Monoclinic MgCd3Zn2Te2Se4 from first principles

This crystal was built from MgCd3Zn2Se6 (Cm; itself made from CdZnSe2 by substitution) by replacing 33.3% of the Se by Te in an ordered pattern.

Method
The geometry is from HSE06 (VASP, 450 eV cutoff) under symmetry constraints. Values from r2SCAN (VASP) follow a separate relaxation.

Computing times, on virtual CPUs of a shared Intel Xeon server
Method | k-points | One run
HSE06 (VASP) | 3×3×2 | 3.8 min on 16 CPUs
r2SCAN (VASP) | 6×6×3 | 2.9 min on 12 CPUs
One run is the wall time to compute the 12-atom cell from scratch, at fixed geometry with those k-points, plus any analysis of its bands, orbitals and charges, which differs between methods. Semilocal runs correct the energies, forces and stresses of HSE06 (VASP) for a coarse k-mesh, and a single run's time leaves them out.

Spin-orbit coupling is left out of the properties listed below, though the crystal holds Te. The HSE06 k-mesh is coarse, which can put its gap about 0.1 eV off.

Structure
Monoclinic, Cm (No. 8), with a = 16.034 Å, b = 4.324 Å, c = 10.259 Å, β = 105.6°
Mg 2a (0.0142, 0, 0.0073)
Zn 2a (0.6671, 0, 0.3335), 2a (0.3215, 0, 0.6585)
Se 2a (0.6033, 0, 0.0812), 2a (0.2088, 0, 0.7838), 2a (0.2519, 0, 0.4086), 2a (0.5494, 0, 0.4500)
Te 2a (0.8800, 0, 0.1285), 2a (0.9220, 0, 0.7290)
Cd 2a (0.7205, 0, 0.9378), 2a (0.3853, 0, 0.3003), 2a (0.0573, 0, 0.6003)

Properties
Band gap (eV): HSE06 gives 1.73, r2SCAN gives 1.31
Formation energy (eV/atom): HSE06 gives −0.792, r2SCAN gives −0.782
Volume per atom (Å³): HSE06 gives 28.55, r2SCAN gives 28.35

In HSE06 the gap is direct; the valence edge is mainly Te p and Se p; the conduction edge is mainly Se s, Cd s and Zn s. PBEsol in the program VASP disagrees on the band gap, giving 0.76 eV. Local-orbital WC in the program SIESTA disagrees on the band gap, giving 0.82 eV.

Stability
At 0 K, the machine-learned potential MACE-MPA-0 finds no imaginary vibration in a supercell of 24 atoms. Its HSE06 energy of mixing from MgCd3Zn2Se6 and MgCd3Zn2Te6 in the Cm structure is +14 meV/atom.